Relaxed structures from a DFT study of Cd on In's site in ZnInGaO4 (R3m)

They can include metastable forms and reference structures, such as a clean host or a free molecule. Learned potentials proposed many of the starting structures, and made any amorphous part.

A periodic cell (CdGa9In8O36Zn9, charge -1), relaxed in r2SCAN:
63
Lattice="-4.966 -8.6013 0 4.966 -8.6013 0 -1.6553 -4.7785 8.5883" pbc="T T T"
Zn 0.002 -0.002 -0.001
O 1.653 -12.423 0.546
O -1.644 -6.697 0.548
O 1.656 -6.692 0.547
O 0.011 -3.831 0.546
O -0.006 -15.299 0.574
O -1.655 -12.427 0.558
O -3.307 -9.561 0.556
O 0.002 -9.559 0.558
O 3.313 -9.55 0.574
O 0.007 -17.205 2.516
Ga 0.002 -15.286 2.547
O -1.664 -14.333 2.486
O 1.672 -14.333 2.477
Ga -1.655 -12.426 2.526
Ga 1.66 -12.426 2.52
O -3.31 -11.479 2.48
O 0.003 -11.469 2.509
O 3.318 -11.482 2.475
Ga -3.302 -9.56 2.539
Ga 0.002 -9.554 2.526
Ga 3.309 -9.559 2.546
O -1.645 -8.595 2.482
O 1.649 -8.593 2.486
Ga -1.647 -6.689 2.515
Ga 1.654 -6.688 2.516
O 0.004 -5.736 2.482
Ga 0.004 -3.829 2.514
O -3.216 -9.613 4.45
O -3.323 -15.284 4.457
O 0.004 -15.182 4.453
O -4.967 -12.439 4.454
O -1.656 -12.425 4.472
O 1.662 -12.427 4.47
O 0.001 -9.554 4.472
O 3.221 -9.615 4.452
O -1.642 -6.681 4.457
In -1.653 -14.341 5.547
In -3.319 -11.462 5.548
In 0.003 -11.468 5.541
In -1.666 -8.599 5.548
In 1.665 -8.601 5.545
In 0.001 -5.73 5.548
Cd 0.002 -17.203 5.586
In 1.654 -14.34 5.553
In 3.317 -11.463 5.552
O -1.768 -16.18 6.639
O -3.312 -13.378 6.605
O -0.002 -13.362 6.623
O -4.968 -10.641 6.649
O -1.643 -10.52 6.612
O 1.642 -10.518 6.623
O -3.199 -7.577 6.648
O -0.001 -7.643 6.602
O -1.655 -4.778 6.615
Zn -3.306 -19.118 8.586
Zn -1.66 -16.248 8.57
Zn -3.307 -13.385 8.57
Zn 0.004 -13.385 8.586
Zn -4.968 -10.525 8.584
Zn -1.652 -10.517 8.571
Zn -3.303 -7.641 8.583
Zn 0.004 -7.648 8.569

A periodic cell (CdGa9In8O36Zn9, charge +1), relaxed in r2SCAN:
63
Lattice="-4.966 -8.6013 0 4.966 -8.6013 0 -1.6553 -4.7785 8.5883" pbc="T T T"
Zn 1.65 -8.608 0.012
Zn 0.054 -11.534 0.131
Zn 1.631 -14.268 0.159
O -1.673 -12.445 0.534
O -3.306 -9.551 0.521
O -0.012 -9.61 0.488
O -1.661 -6.642 0.517
O -0.027 -15.3 0.574
O 1.756 -12.367 0.645
O 3.336 -9.545 0.56
O 1.616 -6.689 0.558
O 0.019 -3.831 0.557
O -1.625 -8.564 2.418
Ga -0.005 -15.27 2.515
O -1.683 -14.338 2.504
O 1.672 -14.334 2.467
Ga -1.652 -12.429 2.465
O -3.302 -11.475 2.501
O 0.01 -11.473 2.462
Ga -3.271 -9.554 2.468
Ga -0.007 -9.563 2.507
Ga 3.307 -9.561 2.506
O 1.629 -8.596 2.457
Ga -1.636 -6.666 2.53
Ga 1.656 -6.701 2.522
Ga 0.017 -3.8 2.52
O 0.028 -17.196 2.58
Ga 1.694 -12.41 2.57
O 3.357 -11.473 2.568
O 0.032 -5.705 2.618
O 0 -15.101 4.441
O -1.604 -12.404 4.403
O -3.129 -9.636 4.403
O 3.192 -9.592 4.411
O 1.631 -12.444 4.483
O -0.028 -9.569 4.453
O -1.635 -6.667 4.477
O -3.213 -15.345 4.556
O -4.944 -12.307 4.568
Cd 0.102 -17.154 5.182
In -1.624 -14.241 5.435
In -3.204 -11.478 5.405
In -0.023 -11.48 5.536
In 3.23 -11.428 5.516
In 1.629 -8.689 5.533
In 0.016 -5.714 5.536
In 1.676 -14.324 5.597
In -1.634 -8.575 5.563
O -0.046 -13.407 6.626
O -3.267 -13.345 6.569
O 1.533 -10.581 6.611
O -1.708 -10.523 6.59
O -3.232 -7.604 6.598
O 0.063 -7.634 6.595
O -1.617 -4.709 6.599
O -0.711 -18.514 6.898
O -1.494 -17.182 6.9
Zn -1.649 -10.496 8.548
Zn -3.272 -7.634 8.537
Zn -6.613 -13.366 8.561
Zn -3.293 -13.353 8.568
Zn 1.631 -10.537 8.564
Zn 0.001 -7.648 8.561

A periodic cell (CdGa9In8O36Zn9, charge +1, atomic moments summing to 1.8 μB), relaxed in r2SCAN:
63
Lattice="-4.966 -8.6013 0 4.966 -8.6013 0 -1.6553 -4.7785 8.5883" pbc="T T T"
Zn 0 -11.471 0.001
Zn -3.308 -5.733 0.013
Zn 0.008 -5.739 0
Zn -1.655 -2.87 0.018
O 0.004 -15.293 0.538
O -1.655 -12.43 0.54
O -3.301 -9.562 0.543
O 0.007 -9.557 0.54
O 3.314 -9.559 0.536
O -1.65 -6.691 0.546
O 0.003 -3.826 0.546
O 1.652 -12.423 0.553
O 1.66 -6.695 0.554
O 0.006 -17.205 2.489
Ga 0.004 -15.298 2.513
O -1.646 -14.339 2.492
O 1.659 -14.338 2.48
Ga -1.654 -12.425 2.521
Ga 1.651 -12.422 2.533
O -3.312 -11.473 2.486
O -0.002 -11.467 2.481
O 3.315 -11.466 2.474
Ga -3.305 -9.558 2.515
Ga 0.003 -9.557 2.522
Ga 3.319 -9.553 2.512
O -1.65 -8.597 2.485
O 1.664 -8.607 2.494
Ga -1.653 -6.69 2.539
Ga 1.658 -6.691 2.527
O 0 -5.733 2.49
Ga 0.002 -3.824 2.541
O -1.686 -18.184 4.465
O -3.311 -15.291 4.473
O 0.003 -15.248 4.464
O -4.968 -12.42 4.481
O -1.651 -12.421 4.466
O 1.655 -12.422 4.466
O -3.26 -9.586 4.463
O 0 -9.563 4.467
O -1.66 -6.693 4.482
In -1.662 -14.318 5.543
In -3.298 -11.478 5.548
In -1.641 -8.609 5.549
In 1.638 -8.605 5.543
Cd 0 -17.203 5.552
In 1.659 -14.317 5.555
In 0.002 -11.469 5.555
In 3.299 -11.482 5.561
In 0 -5.733 5.553
O -1.714 -16.213 6.637
O -3.315 -13.377 6.618
O -0.005 -13.379 6.608
O -4.962 -10.562 6.646
O -1.656 -10.512 6.619
O 1.654 -10.507 6.61
O -3.272 -7.625 6.649
O -0.005 -7.641 6.617
O -1.652 -4.782 6.614
Zn -6.611 -13.384 8.578
Zn -3.306 -13.38 8.583
Zn 0.005 -13.378 8.575
Zn 1.656 -10.519 8.58
Zn 0.003 -7.647 8.582

A periodic cell (CdGa9In8O36Zn9, atomic moments summing to 0.9 μB), relaxed in r2SCAN:
63
Lattice="-4.966 -8.6013 0 4.966 -8.6013 0 -1.6553 -4.7785 8.5883" pbc="T T T"
Zn -3.309 -5.746 0.007
Zn -1.647 -2.865 0.009
O -1.651 -12.422 0.545
O 1.653 -12.423 0.549
O -3.309 -9.558 0.547
O 0.002 -9.565 0.545
O -1.643 -6.7 0.55
O 0.012 -3.828 0.548
O -0.004 -15.294 0.562
O 3.313 -9.554 0.557
O 1.657 -6.693 0.551
O 0.001 -17.2 2.508
Ga 0.002 -15.283 2.532
O -1.662 -14.329 2.488
O 1.67 -14.332 2.477
Ga -1.655 -12.421 2.523
Ga 1.658 -12.424 2.531
O -3.312 -11.469 2.483
O 0.003 -11.47 2.497
O 3.317 -11.476 2.474
Ga -3.313 -9.553 2.522
Ga 0 -9.558 2.521
Ga 3.311 -9.556 2.528
O -1.652 -8.599 2.485
O 1.651 -8.599 2.49
Ga -1.649 -6.69 2.528
Ga 1.656 -6.69 2.521
O 0.003 -5.734 2.491
Ga 0.003 -3.827 2.53
O -3.312 -15.292 4.467
O 0.007 -15.204 4.455
O -4.963 -12.43 4.469
O -1.66 -12.412 4.469
O 1.661 -12.421 4.475
O -3.252 -9.592 4.46
O -0.008 -9.56 4.468
O 3.246 -9.603 4.456
O -1.649 -6.692 4.47
In -1.649 -14.323 5.527
In 0 -11.469 5.55
In 1.646 -8.61 5.53
In 0.001 -5.733 5.546
Cd 0.003 -17.206 5.558
In 1.653 -14.335 5.552
In -3.313 -11.471 5.562
In 3.315 -11.468 5.564
In -1.652 -8.603 5.554
O -1.725 -16.207 6.628
O -3.306 -13.392 6.61
O -0.005 -13.37 6.616
O -1.65 -10.514 6.615
O 1.645 -10.509 6.617
O 0.007 -7.642 6.612
O -1.656 -4.784 6.612
O -4.962 -10.613 6.654
O -3.23 -7.605 6.652
Zn -1.65 -16.252 8.574
Zn -3.309 -13.386 8.576
Zn 0.003 -13.381 8.581
Zn -1.649 -10.519 8.579
Zn 1.657 -10.516 8.584
Zn 0.005 -7.643 8.578
Zn -1.654 -4.777 8.58

A periodic cell (CdGa9In8O36Zn9, charge +1), relaxed in r2SCAN:
63
Lattice="-4.966 -8.6013 0 4.966 -8.6013 0 -1.6553 -4.7785 8.5883" pbc="T T T"
Zn -3.311 -5.745 0.002
Zn -1.652 -2.874 0.009
O 0.004 -15.305 0.537
O -1.657 -12.43 0.53
O 1.649 -12.431 0.542
O -3.308 -9.57 0.532
O 0.003 -9.568 0.53
O 3.315 -9.564 0.536
O -1.647 -6.706 0.535
O 1.656 -6.706 0.542
O 0.012 -3.834 0.534
O 0 -17.21 2.478
Ga 0.001 -15.3 2.52
O -1.656 -14.342 2.46
O 1.662 -14.341 2.462
Ga -1.658 -12.431 2.52
Ga 1.651 -12.43 2.532
O -3.317 -11.481 2.466
O -0.004 -11.475 2.471
O 3.313 -11.479 2.451
Ga -3.313 -9.563 2.515
Ga -0.001 -9.564 2.519
Ga 3.313 -9.563 2.517
O -1.654 -8.605 2.461
O 1.655 -8.613 2.478
Ga -1.654 -6.696 2.53
Ga 1.654 -6.7 2.522
O -0.001 -5.741 2.474
Ga -0.002 -3.834 2.534
O 0.005 -15.229 4.45
O -3.256 -9.592 4.449
O -1.698 -18.203 4.453
O -3.309 -15.296 4.46
O -4.967 -12.43 4.467
O -1.657 -12.429 4.461
O 1.659 -12.423 4.466
O -0.002 -9.565 4.461
O -1.654 -6.699 4.466
In -1.655 -14.332 5.536
In 1.657 -14.337 5.546
In -3.308 -11.474 5.548
In 0.002 -11.472 5.55
In -1.651 -8.61 5.547
In 1.647 -8.611 5.53
In 0.001 -5.739 5.537
Cd 0.002 -17.208 5.553
In 3.312 -11.477 5.566
O -1.72 -16.216 6.627
O -3.313 -13.388 6.61
O -0.004 -13.379 6.606
O -4.957 -10.593 6.648
O -1.652 -10.519 6.609
O 1.65 -10.512 6.615
O -3.25 -7.623 6.65
O 0.002 -7.646 6.607
O -1.654 -4.79 6.604
Zn -1.656 -16.259 8.572
Zn -3.312 -13.391 8.572
Zn 0.004 -13.39 8.569
Zn -1.649 -10.526 8.572
Zn 1.656 -10.525 8.584
Zn 0.002 -7.651 8.566
Zn -1.651 -4.787 8.563

A periodic cell (CdGa9In8O36Zn9, charge +1), relaxed in r2SCAN:
63
Lattice="-4.966 -8.6013 0 4.966 -8.6013 0 -1.6553 -4.7785 8.5883" pbc="T T T"
Zn -1.639 -8.566 0.017
Zn -3.265 -5.778 0.015
Zn -0.076 -11.469 0.083
Zn -1.624 -2.867 0.08
O -0.018 -15.259 0.464
O 1.625 -12.437 0.508
O -3.297 -9.573 0.464
O 3.191 -9.572 0.547
O 1.702 -6.691 0.544
O 0 -9.547 0.556
O -1.581 -6.657 0.553
O 0.087 -3.773 0.616
O -1.737 -12.479 0.681
O -0.087 -17.253 2.208
Ga 0.066 -15.372 2.373
O 1.676 -14.355 2.444
Ga -3.347 -9.454 2.375
Ga 1.645 -12.45 2.501
O -0.001 -11.473 2.5
O 3.299 -11.498 2.49
Ga 3.257 -9.575 2.544
Ga -0.019 -9.549 2.512
O -1.659 -8.58 2.451
Ga -1.585 -6.657 2.522
Ga 1.71 -6.685 2.53
O 0.08 -5.699 2.471
Ga -1.65 -12.429 2.608
O 1.621 -8.585 2.576
Ga 0.038 -3.783 2.565
O -1.512 -14.407 2.731
O -3.283 -11.296 2.786
O 0.617 -15.95 4.283
O -3.564 -8.669 4.271
O -1.567 -6.64 4.449
O -1.672 -18.186 4.474
O -3.317 -15.262 4.483
O -1.681 -12.456 4.534
O 1.618 -12.491 4.458
O -4.975 -12.448 4.487
O -0.097 -9.577 4.457
In 1.635 -8.618 5.44
In -0.022 -11.486 5.52
In 3.289 -11.475 5.51
In 1.726 -14.376 5.562
In -1.772 -14.341 5.627
In -3.35 -11.549 5.579
In -1.654 -8.528 5.561
In -0.008 -5.733 5.602
Cd -0.096 -17.23 6.13
O -0.028 -13.5 6.509
O -1.752 -10.472 6.541
O -4.943 -10.724 6.645
O 1.601 -10.52 6.557
O 0.023 -7.669 6.582
O -1.672 -4.763 6.613
O -1.891 -16.149 6.703
O -3.35 -13.381 6.655
O -3.158 -7.572 6.729
Zn -4.928 -16.244 8.512
Zn -0.031 -13.384 8.529
Zn 1.657 -10.498 8.502
Zn 3.22 -13.416 8.567
Zn -1.61 -10.457 8.583

A periodic cell (CdGa25In24O100Zn25, charge -1), relaxed in r2SCAN:
175
Lattice="-8.2766 -4.7785 8.5883 0 9.557 8.5883 -8.2766 4.7785 -8.5883" pbc="T T T"
Zn -8.277 4.779 -8.573
O -8.276 4.778 -6.065
Ga -9.939 3.819 -6.043
Ga -6.615 3.819 -6.043
Ga -8.277 6.698 -6.043
O -10.025 3.771 -4.132
O -6.529 3.77 -4.131
O -8.278 6.797 -4.132
In -13.241 1.913 -3.03
In -9.928 1.918 -3.034
In -6.627 1.917 -3.034
In -3.313 1.913 -3.031
In -11.582 4.781 -3.035
Cd -8.277 4.779 -3.004
In -4.974 4.781 -3.034
In -9.931 7.64 -3.035
In -6.625 7.639 -3.034
In -8.278 10.511 -3.03
O -11.605 2.859 -1.965
O -4.95 2.858 -1.965
O -8.278 8.621 -1.965
O -8.277 2.742 -1.943
O -10.042 5.798 -1.944
O -6.512 5.798 -1.944
Zn -13.242 0 0
Zn -3.312 0 0
Zn -11.583 2.871 -0.006
Zn -8.276 2.861 -0.012
Zn -4.97 2.87 -0.006
Zn -1.656 2.869 0
Zn -9.935 5.737 -0.015
Zn -6.616 5.737 -0.013
Zn -8.278 8.597 -0.006
Zn -6.621 11.468 -0.001
O -13.24 1.914 0.553
O -9.936 1.906 0.567
O -6.617 1.906 0.568
O -3.315 1.914 0.553
O -11.594 4.779 0.567
O -8.277 4.779 0.557
O -4.959 4.778 0.568
O -9.936 7.652 0.568
O -6.62 7.653 0.567
O -8.278 10.509 0.552
Ga -11.586 -0.954 2.53
Ga -8.277 -0.956 2.529
Ga -4.967 -0.954 2.531
O -13.229 0.009 2.488
O -9.928 -0.001 2.511
O -6.625 -0.001 2.512
O -3.325 0.009 2.488
Ga -13.236 1.916 2.525
Ga -9.93 1.912 2.528
Ga -6.622 1.911 2.528
Ga -3.317 1.915 2.524
O -14.883 2.875 2.487
O -11.579 2.872 2.507
O -8.276 2.868 2.512
O -4.973 2.872 2.51
O -1.67 2.875 2.488
Ga -14.895 4.779 2.53
Ga -11.586 4.78 2.528
Ga -8.276 4.779 2.523
Ga -4.966 4.779 2.528
Ga -1.658 4.779 2.531
O -13.241 5.738 2.512
O -9.93 5.733 2.515
O -6.622 5.733 2.512
O -3.312 5.738 2.512
Ga -13.243 7.646 2.529
Ga -9.932 7.644 2.528
Ga -6.621 7.644 2.528
Ga -3.31 7.646 2.529
O -11.59 8.598 2.512
O -8.277 8.592 2.508
O -4.963 8.598 2.511
Ga -11.586 10.51 2.531
Ga -8.277 10.505 2.524
Ga -4.967 10.511 2.531
O -9.931 11.452 2.487
O -6.622 11.452 2.488
O -11.575 -0.957 4.48
O -8.278 -0.96 4.48
O -4.981 -0.957 4.48
O -13.227 1.922 4.465
O -9.929 1.913 4.477
O -6.627 1.913 4.478
O -3.33 1.922 4.466
O -14.894 4.791 4.48
O -11.586 4.783 4.477
O -8.277 4.779 4.478
O -4.97 4.783 4.478
O -1.662 4.792 4.48
O -13.248 7.649 4.48
O -9.935 7.642 4.478
O -6.621 7.642 4.478
O -3.308 7.649 4.48
O -11.597 10.503 4.48
O -8.278 10.493 4.465
O -4.959 10.502 4.48
In -9.933 5.735 5.55
In -8.278 -2.868 5.561
In -9.93 -0.001 5.553
In -6.626 -0.001 5.553
In -11.59 2.867 5.551
In -8.278 2.868 5.55
In -4.966 2.867 5.552
In -13.244 5.738 5.553
In -6.623 5.735 5.55
In -3.312 5.738 5.553
In -14.901 8.603 5.561
In -11.591 8.6 5.553
In -8.278 8.604 5.551
In -4.964 8.6 5.553
In -1.655 8.603 5.561
O -9.928 -1.912 6.618
O -6.628 -1.913 6.619
O -11.567 0.958 6.609
O -8.278 0.958 6.614
O -4.989 0.958 6.61
O -13.232 3.841 6.61
O -9.931 3.825 6.613
O -6.626 3.825 6.614
O -3.324 3.841 6.61
O -14.898 6.696 6.618
O -11.587 6.69 6.614
O -8.278 6.687 6.613
O -4.969 6.69 6.614
O -1.658 6.696 6.618
O -9.943 9.539 6.61
O -6.613 9.538 6.61
O -13.248 9.554 6.619
O -3.308 9.554 6.618
Zn -6.621 -1.909 8.588
Zn -11.591 0.956 8.574
Zn -8.277 0.958 8.581
Zn -4.963 0.956 8.575
Zn -13.245 3.82 8.574
Zn -9.933 3.823 8.579
Zn -6.622 3.823 8.58
Zn -3.31 3.82 8.575
Zn -11.587 6.689 8.581
Zn -8.277 6.69 8.58
Zn -4.968 6.689 8.581
Zn -1.657 6.689 8.588
Zn -9.931 9.56 8.575
Zn -6.623 9.56 8.575
O -9.932 0.008 9.145
O -6.622 0.009 9.145
O -11.586 2.869 9.146
O -8.278 2.871 9.149
O -4.969 2.869 9.146
O -13.237 5.731 9.145
O -9.93 5.733 9.148
O -6.625 5.733 9.149
O -3.318 5.731 9.145
O -11.582 8.598 9.145
O -8.277 8.599 9.146
O -4.973 8.597 9.145
O -8.277 -2.863 9.152
O -14.896 8.6 9.152
O -1.659 8.6 9.152
O -8.276 0.957 11.098
Ga -8.277 2.866 11.12
O -9.931 3.823 11.098
O -6.622 3.823 11.099
Ga -9.933 5.734 11.119
Ga -6.621 5.735 11.12
O -11.586 6.689 11.098
O -8.276 6.688 11.098
O -4.967 6.689 11.098
O -8.278 2.87 13.07
O -9.931 5.733 13.07
O -6.625 5.734 13.071
O -8.278 4.779 15.214

A periodic cell (CdGa25In24O100Zn25, charge +1), relaxed in r2SCAN:
175
Lattice="-8.2766 -4.7785 8.5883 0 9.557 8.5883 -8.2766 4.7785 -8.5883" pbc="T T T"
Ga -9.948 3.813 -6.077
Ga -6.599 3.802 -6.086
Ga -8.285 6.718 -6.082
O -8.263 4.786 -5.987
O -10.051 3.759 -4.175
O -6.475 3.716 -4.145
O -8.298 6.871 -4.142
Cd -8.195 4.827 -3.384
In -6.494 1.857 -3.182
In -9.918 7.786 -3.179
In -13.301 1.879 -3.052
In -10.038 1.936 -3.054
In -11.622 4.676 -3.051
In -3.283 1.916 -3.031
In -4.952 4.793 -3.009
In -6.604 7.653 -3.007
In -8.26 10.538 -3.031
O -11.723 2.79 -1.97
O -4.988 2.84 -1.98
O -6.566 5.767 -1.982
O -8.313 8.6 -1.977
O -9.004 3.466 -1.67
O -9.778 4.8 -1.668
Zn -13.246 0.003 -0.004
Zn -9.942 0.016 0.007
Zn -6.631 0.03 -0.002
Zn -3.313 0.007 -0.003
Zn -11.602 2.861 -0.008
Zn -4.967 2.872 -0.012
Zn -1.665 2.875 -0.009
Zn -13.235 5.719 0.009
Zn -6.592 5.749 -0.036
Zn -11.569 8.579 -0.002
Zn -8.274 8.599 -0.008
Zn -4.963 8.595 -0.001
Zn -9.929 11.464 -0.005
Zn -6.621 11.457 -0.01
Zn -8.317 2.939 0.173
Zn -9.89 5.663 0.17
O -6.653 1.957 0.54
O -9.912 7.594 0.537
O -13.252 1.907 0.565
O -9.952 1.913 0.599
O -3.318 1.92 0.557
O -11.596 4.763 0.597
O -4.962 4.767 0.576
O -6.63 7.654 0.575
O -8.275 10.506 0.558
O -8.185 4.832 0.686
Ga -11.586 -0.95 2.533
Ga -4.981 -0.953 2.514
Ga -8.279 -0.948 2.526
O -13.238 0.002 2.493
O -9.933 0.002 2.526
O -6.627 0.021 2.486
O -3.333 0.013 2.491
Ga -13.243 1.912 2.532
Ga -6.619 1.918 2.544
Ga -3.306 1.904 2.531
O -14.896 2.87 2.494
O -11.589 2.867 2.538
O -8.272 2.874 2.537
O -1.685 2.895 2.52
Ga -14.893 4.777 2.534
Ga -4.95 4.779 2.543
Ga -1.651 4.813 2.488
O -13.242 5.732 2.525
O -9.922 5.735 2.538
O -3.311 5.744 2.496
Ga -13.238 7.64 2.526
Ga -9.925 7.645 2.541
Ga -3.304 7.649 2.526
Ga -6.614 7.66 2.542
O -11.572 8.585 2.484
O -4.958 8.595 2.494
Ga -11.592 10.498 2.513
Ga -8.281 10.521 2.532
Ga -4.935 10.499 2.487
O -9.932 11.443 2.493
O -6.612 11.429 2.52
Ga -9.94 1.912 2.562
O -4.948 2.852 2.555
Ga -11.591 4.773 2.561
Ga -8.234 4.803 2.612
O -6.575 5.761 2.6
O -8.282 8.625 2.551
O -1.657 4.88 4.442
O -4.88 10.463 4.441
O -11.585 -0.956 4.491
O -5.013 -0.972 4.458
O -8.273 -0.949 4.476
O -13.239 1.916 4.478
O -9.918 1.922 4.501
O -6.603 1.91 4.498
O -14.898 4.782 4.491
O -11.574 4.789 4.5
O -8.263 4.788 4.526
O -4.93 4.761 4.506
O -13.237 7.648 4.474
O -3.309 7.649 4.479
O -9.924 7.667 4.496
O -6.621 7.69 4.505
O -11.627 10.483 4.457
O -3.219 1.841 4.559
O -8.292 10.629 4.559
In -8.288 -2.861 5.546
In -14.9 8.591 5.545
In -1.653 8.604 5.541
In -9.924 0.005 5.552
In -6.624 -0.005 5.565
In -11.585 2.871 5.561
In -8.263 2.869 5.585
In -4.945 2.851 5.573
In -13.236 5.742 5.553
In -9.924 5.749 5.584
In -6.607 5.745 5.565
In -3.309 5.76 5.569
In -11.595 8.605 5.563
In -8.281 8.631 5.574
In -4.945 8.592 5.569
O -9.93 -1.905 6.618
O -6.654 -1.917 6.618
O -4.914 0.933 6.618
O -11.567 0.959 6.622
O -8.262 0.956 6.621
O -13.231 3.843 6.623
O -9.925 3.83 6.623
O -6.593 3.825 6.624
O -3.254 3.793 6.605
O -14.893 6.692 6.618
O -11.582 6.707 6.621
O -8.263 6.718 6.624
O -4.961 6.695 6.628
O -1.649 6.7 6.62
O -13.265 9.535 6.618
O -9.927 9.617 6.617
O -6.62 9.626 6.605
O -3.3 9.561 6.62
Zn -6.622 -1.915 8.585
Zn -11.59 0.961 8.586
Zn -8.259 0.964 8.587
Zn -9.926 3.828 8.588
Zn -6.611 3.822 8.592
Zn -11.572 6.703 8.587
Zn -8.273 6.702 8.593
Zn -4.968 6.69 8.6
O -9.922 0.008 9.129
O -6.614 -0.004 9.145
O -11.58 2.871 9.145
O -8.27 2.873 9.146
O -4.954 2.856 9.139
O -13.232 5.739 9.127
O -9.924 5.739 9.145
O -6.623 5.734 9.143
O -3.309 5.718 9.13
O -14.915 8.593 9.15
O -11.587 8.612 9.144
O -8.28 8.622 9.139
O -4.98 8.613 9.131
O -8.294 -2.877 9.151
O -1.647 8.607 9.157
O -8.262 0.961 11.085
Ga -8.269 2.872 11.113
O -9.926 3.826 11.098
O -6.61 3.822 11.088
Ga -9.924 5.739 11.112
Ga -6.622 5.734 11.107
O -11.576 6.699 11.083
O -8.271 6.7 11.087
O -4.965 6.691 11.077
O -8.272 2.874 13.062
O -9.925 5.738 13.062
O -6.646 5.722 13.055
O -8.278 4.779 15.196
Zn -8.278 4.779 17.153

A periodic cell (CdGa9In8O36Zn9, charge +1), relaxed in HSE06:
63
Lattice="-4.966 -8.6013 0 4.966 -8.6013 0 -1.6553 -4.7785 8.5883" pbc="T T T"
Zn 0.056 -11.537 0.138
Zn 1.624 -14.267 0.167
O -1.671 -12.44 0.54
O -0.014 -9.608 0.492
O -3.311 -9.546 0.535
O -1.666 -6.649 0.523
O 0.019 -3.832 0.548
O -0.029 -15.3 0.588
O 3.326 -9.546 0.564
O 1.621 -6.687 0.552
O 1.754 -12.371 0.656
O -1.629 -8.568 2.437
Ga -0.007 -15.275 2.52
O -1.682 -14.333 2.517
O 1.674 -14.341 2.48
Ga -1.648 -12.425 2.457
O -3.3 -11.474 2.509
O 0.015 -11.468 2.469
Ga -3.279 -9.551 2.479
Ga -0.007 -9.556 2.506
Ga 3.303 -9.565 2.502
O 1.626 -8.588 2.465
Ga -1.629 -6.669 2.531
Ga 1.66 -6.697 2.512
Ga 0.023 -3.803 2.507
O 0.021 -17.198 2.597
Ga 1.7 -12.413 2.573
O 3.366 -11.48 2.566
O 0.039 -5.705 2.615
O -0.002 -15.127 4.447
O -1.596 -12.397 4.396
O -3.157 -9.623 4.417
O 3.19 -9.599 4.404
O 1.635 -12.445 4.484
O -0.029 -9.568 4.455
O -1.618 -6.661 4.477
O -3.208 -15.345 4.562
O -4.944 -12.305 4.575
Cd 0.092 -17.156 5.187
In -1.624 -14.232 5.418
In -3.199 -11.48 5.394
In -0.017 -11.476 5.54
In 3.232 -11.43 5.511
In 1.628 -8.688 5.521
In 1.679 -14.33 5.587
In -1.636 -8.573 5.559
In 0.021 -5.714 5.55
O -0.044 -13.408 6.605
O -3.262 -13.345 6.556
O 1.54 -10.577 6.6
O -1.707 -10.525 6.581
O -3.223 -7.597 6.587
O 0.065 -7.637 6.589
O -1.621 -4.71 6.595
O -0.72 -18.504 6.892
O -1.484 -17.2 6.892
Zn -1.657 -10.501 8.545
Zn -3.275 -7.635 8.532
Zn -3.296 -13.356 8.565
Zn -0.013 -13.383 8.587
Zn 3.31 -13.366 8.566
Zn 1.632 -10.529 8.56
Zn 0.001 -7.643 8.562

A periodic cell (CdGa9In8O36Zn9, charge -1), relaxed in HSE06:
63
Lattice="-4.966 -8.6013 0 4.966 -8.6013 0 -1.6553 -4.7785 8.5883" pbc="T T T"
O 1.649 -12.421 0.546
O -0.007 -15.299 0.578
O -1.656 -12.425 0.564
O -3.311 -9.557 0.565
O 0 -9.556 0.564
O 3.313 -9.548 0.578
O -1.646 -6.695 0.551
O 1.655 -6.69 0.553
O 0.009 -3.829 0.551
O 0.008 -17.207 2.535
Ga 0.003 -15.287 2.548
O -1.664 -14.334 2.49
O 1.673 -14.333 2.478
Ga -1.655 -12.427 2.532
Ga 1.661 -12.427 2.522
O -3.309 -11.48 2.488
O 0.005 -11.471 2.513
O 3.318 -11.484 2.478
Ga -3.301 -9.562 2.546
Ga 0.003 -9.555 2.532
Ga 3.309 -9.561 2.547
O -1.644 -8.596 2.488
O 1.65 -8.594 2.491
Ga -1.646 -6.69 2.517
Ga 1.654 -6.689 2.52
O 0.004 -5.736 2.487
Ga 0.005 -3.83 2.517
O -3.321 -15.285 4.459
O 0.005 -15.186 4.454
O -4.965 -12.439 4.457
O -1.654 -12.427 4.477
O 1.661 -12.427 4.473
O -3.216 -9.611 4.456
O 0.003 -9.556 4.477
O 3.222 -9.614 4.453
O -1.641 -6.684 4.457
In -1.651 -14.342 5.545
In 1.655 -14.341 5.548
In -3.316 -11.463 5.548
In 0.003 -11.469 5.542
In 3.316 -11.464 5.548
In -1.663 -8.598 5.548
In 1.664 -8.6 5.545
In 0.001 -5.733 5.542
Cd 0.002 -17.203 5.574
O -1.759 -16.186 6.625
O -3.312 -13.38 6.595
O 0 -13.365 6.614
O -4.969 -10.631 6.632
O -1.643 -10.519 6.607
O 1.643 -10.518 6.614
O -3.208 -7.582 6.632
O 0 -7.642 6.595
O -1.654 -4.778 6.601
Zn -1.663 -16.243 8.565
Zn -3.311 -13.383 8.57
Zn 0.002 -13.381 8.584
Zn -4.97 -10.523 8.576
Zn -1.653 -10.515 8.57
Zn 1.657 -10.514 8.584
Zn -3.304 -7.638 8.576
Zn 0.002 -7.645 8.57
Zn -1.656 -4.779 8.58
